Relaxed structures: PtPd2

Films of PtPd2 with (001) faces were cut to different thicknesses. Each has the bulk's composition, and bare surfaces. The in-plane lattice was held at the bulk's, and all atoms relaxed.

The (001) surface of PtPd2 (I4/mmm), 5.9 Å film, relaxed in PBE (Quantum ESPRESSO):
3
Lattice="2.7964 0 0 0 2.7964 0 0 0 16.9534" pbc="T T F"
Pd 1.398 1.398 6.539
Pt 0 0 8.477
Pd 1.398 1.398 10.414

The (001) surface of PtPd2 (I4/mmm), 11.9 Å film, relaxed in PBE (Quantum ESPRESSO):
6
Lattice="2.7964 0 0 0 2.7964 0 0 0 22.8804" pbc="T T F"
Pd 1.398 1.398 6.552
Pt 0 0 8.494
Pd 1.398 1.398 10.456
Pd 0 0 12.424
Pt 1.398 1.398 14.387
Pd 0 0 16.328

The (001) surface of PtPd2 (I4/mmm), 17.8 Å film, relaxed in PBE (Quantum ESPRESSO):
9
Lattice="2.7964 0 0 0 2.7964 0 0 0 28.8074" pbc="T T F"
Pd 1.398 1.398 6.555
Pt 0 0 8.496
Pd 1.398 1.398 10.459
Pd 0 0 12.431
Pt 1.398 1.398 14.404
Pd 0 0 16.377
Pd 1.398 1.398 18.348
Pt 0 0 20.312
Pd 1.398 1.398 22.253
